Relaxed structures: ZrSiO4

The amount of Be in ZrSiO4 was varied, by putting it in place of one Si atom in cells of 48 and 24 atoms. In each cell the atoms and the lattice relaxed.

ZrSiO4 (I41/amd), relaxed in HISS:
{"group": "I4_1/amd", "origin": 2, "cell": {"a": 6.592, "c": 5.952}, "sites": [["O", "16h", 0, 0.0664, 0.6956], ["Si", "4a", 0, 0.25, 0.875], ["Zr", "4b", 0, 0.25, 0.375]]}

Be substituting for Si in ZrSiO4 (I41/amd), 12.5% Be, spin-polarized, relaxed in r2SCAN:
{"group": "I-42m", "cell": {"a": 9.361, "c": 11.965}, "sites": [["Be", "2b", 0, 0, 0.5], ["O", "8i", 0.0921, 0.0921, 0.9101], ["O", "8i", 0.0927, 0.0927, 0.4121], ["O", "8i", 0.157, 0.157, 0.7119], ["O", "8i", 0.1585, 0.1585, 0.2141], ["O", "16j", 0.0916, 0.4074, 0.3393], ["O", "16j", 0.1568, 0.3416, 0.035], ["Si", "2a", 0, 0, 0], ["Si", "4d", 0, 0.5, 0.25], ["Si", "8i", 0.2499, 0.2499, 0.1238], ["Zr", "4c", 0, 0.5, 0], ["Zr", "4e", 0, 0, 0.2533], ["Zr", "8i", 0.2495, 0.2495, 0.3751]]}

Be substituting for Si in ZrSiO4 (I41/amd), 12.5% Be, spin-polarized, relaxed in PBEsol:
{"group": "I-42m", "cell": {"a": 9.34, "c": 11.956}, "sites": [["Be", "2b", 0, 0, 0.5], ["O", "8i", 0.0923, 0.0923, 0.4108], ["O", "8i", 0.0927, 0.0927, 0.9094], ["O", "8i", 0.1575, 0.1575, 0.7135], ["O", "8i", 0.1577, 0.1577, 0.2142], ["O", "16j", 0.0917, 0.4071, 0.3402], ["O", "16j", 0.1568, 0.3421, 0.0341], ["Si", "2a", 0, 0, 0], ["Si", "4d", 0, 0.5, 0.25], ["Si", "8i", 0.2499, 0.2499, 0.1237], ["Zr", "4c", 0, 0.5, 0], ["Zr", "4e", 0, 0, 0.2538], ["Zr", "8i", 0.2479, 0.2479, 0.3752]]}

Be substituting for Si in ZrSiO4 (I41/amd), 12.5% Be, spin-polarized, relaxed in r2SCAN+rVV10:
{"group": "I-42m", "cell": {"a": 9.337, "c": 11.955}, "sites": [["Be", "2b", 0, 0, 0.5], ["O", "8i", 0.0923, 0.0923, 0.9101], ["O", "8i", 0.0927, 0.0927, 0.4122], ["O", "8i", 0.1569, 0.1569, 0.712], ["O", "8i", 0.1582, 0.1582, 0.2141], ["O", "16j", 0.0917, 0.4072, 0.3393], ["O", "16j", 0.1566, 0.3417, 0.035], ["Si", "2a", 0, 0, 0], ["Si", "4d", 0, 0.5, 0.25], ["Si", "8i", 0.2499, 0.2499, 0.1239], ["Zr", "4c", 0, 0.5, 0], ["Zr", "4e", 0, 0, 0.2533], ["Zr", "8i", 0.2495, 0.2495, 0.3751]]}

Be substituting for Si in ZrSiO4 (I41/amd), 12.5% Be, spin-polarized, relaxed in HSE06:
{"group": "I-42m", "cell": {"a": 9.356, "c": 11.911}, "sites": [["Be", "2b", 0, 0, 0.5], ["O", "8i", 0.0917, 0.0917, 0.9094], ["O", "8i", 0.0925, 0.0925, 0.4125], ["O", "8i", 0.1569, 0.1569, 0.7123], ["O", "8i", 0.1589, 0.1589, 0.2152], ["O", "16j", 0.0914, 0.4076, 0.3398], ["O", "16j", 0.1569, 0.3411, 0.0345], ["Si", "2a", 0, 0, 0], ["Si", "4d", 0, 0.5, 0.25], ["Si", "8i", 0.2499, 0.2499, 0.124], ["Zr", "4c", 0, 0.5, 0], ["Zr", "4e", 0, 0, 0.2529], ["Zr", "8i", 0.2496, 0.2496, 0.875]]}

Be substituting for Si in ZrSiO4 (I41/amd), 12.5% Be, spin-polarized, relaxed in HISS:
{"group": "I-42m", "cell": {"a": 9.322, "c": 11.909}, "sites": [["Be", "2b", 0, 0, 0.5], ["O", "8i", 0.0896, 0.0896, 0.4079], ["O", "8i", 0.0921, 0.0921, 0.9107], ["O", "8i", 0.158, 0.158, 0.7147], ["O", "8i", 0.1589, 0.1589, 0.2136], ["O", "16j", 0.0916, 0.4081, 0.3395], ["O", "16j", 0.1569, 0.3406, 0.5346], ["Si", "2a", 0, 0, 0], ["Si", "4d", 0, 0.5, 0.25], ["Si", "8i", 0.2492, 0.2492, 0.6242], ["Zr", "4c", 0, 0.5, 0], ["Zr", "4e", 0, 0, 0.2513], ["Zr", "8i", 0.2494, 0.2494, 0.874]]}

Be substituting for Si in ZrSiO4 (I41/amd), 25% Be, spin-polarized, relaxed in r2SCAN:
{"group": "P-4m2", "cell": {"a": 6.612, "c": 5.983}, "sites": [["Be", "1d", 0, 0, 0.5], ["O", "4j", 0, 0.1852, 0.6778], ["O", "4j", 0, 0.315, 0.0772], ["O", "4k", 0.1854, 0.5, 0.4313], ["O", "4k", 0.3156, 0.5, 0.822], ["Si", "1b", 0.5, 0.5, 0], ["Si", "2g", 0, 0.5, 0.255], ["Zr", "1a", 0, 0, 0], ["Zr", "1c", 0.5, 0.5, 0.5], ["Zr", "2g", 0, 0.5, 0.7507]]}

Be substituting for Si in ZrSiO4 (I41/amd), 25% Be, spin-polarized, relaxed in PBEsol:
{"group": "P-4m2", "cell": {"a": 6.591, "c": 5.982}, "sites": [["Be", "1d", 0, 0, 0.5], ["O", "4j", 0, 0.1849, 0.6798], ["O", "4j", 0, 0.3149, 0.0753], ["O", "4k", 0.1859, 0.5, 0.4332], ["O", "4k", 0.3153, 0.5, 0.8201], ["Si", "1b", 0.5, 0.5, 0], ["Si", "2g", 0, 0.5, 0.2552], ["Zr", "1a", 0, 0, 0], ["Zr", "1c", 0.5, 0.5, 0.5], ["Zr", "2g", 0, 0.5, 0.7505]]}

Be substituting for Si in ZrSiO4 (I41/amd), 25% Be, spin-polarized, relaxed in r2SCAN+rVV10:
{"group": "P-4m2", "cell": {"a": 6.596, "c": 5.977}, "sites": [["Be", "1d", 0, 0, 0.5], ["O", "4j", 0, 0.1853, 0.6775], ["O", "4j", 0, 0.3147, 0.0771], ["O", "4k", 0.1858, 0.5, 0.4312], ["O", "4k", 0.3153, 0.5, 0.822], ["Si", "1b", 0.5, 0.5, 0], ["Si", "2g", 0, 0.5, 0.2549], ["Zr", "1a", 0, 0, 0], ["Zr", "1c", 0.5, 0.5, 0.5], ["Zr", "2g", 0, 0.5, 0.7506]]}

Be substituting for Si in ZrSiO4 (I41/amd), 25% Be, spin-polarized, relaxed in HSE06:
{"group": "P-4m2", "cell": {"a": 6.615, "c": 5.949}, "sites": [["Be", "1d", 0, 0, 0.5], ["O", "4j", 0, 0.1848, 0.677], ["O", "4j", 0, 0.3152, 0.0754], ["O", "4k", 0.1848, 0.5, 0.432], ["O", "4k", 0.316, 0.5, 0.8208], ["Si", "1b", 0.5, 0.5, 0], ["Si", "2g", 0, 0.5, 0.2542], ["Zr", "1a", 0, 0, 0], ["Zr", "1c", 0.5, 0.5, 0.5], ["Zr", "2g", 0, 0.5, 0.7504]]}

Be substituting for Si in ZrSiO4 (I41/amd), 25% Be, spin-polarized, relaxed in HISS:
{"group": "P-4m2", "cell": {"a": 6.604, "c": 5.949}, "sites": [["Be", "1d", 0, 0, 0.5], ["O", "4j", 0, 0.1796, 0.6843], ["O", "4j", 0, 0.3174, 0.0724], ["O", "4k", 0.1835, 0.5, 0.4325], ["O", "4k", 0.3167, 0.5, 0.821], ["Si", "1b", 0.5, 0.5, 0], ["Si", "2g", 0, 0.5, 0.2528], ["Zr", "1a", 0, 0, 0], ["Zr", "1c", 0.5, 0.5, 0.5], ["Zr", "2g", 0, 0.5, 0.7547]]}
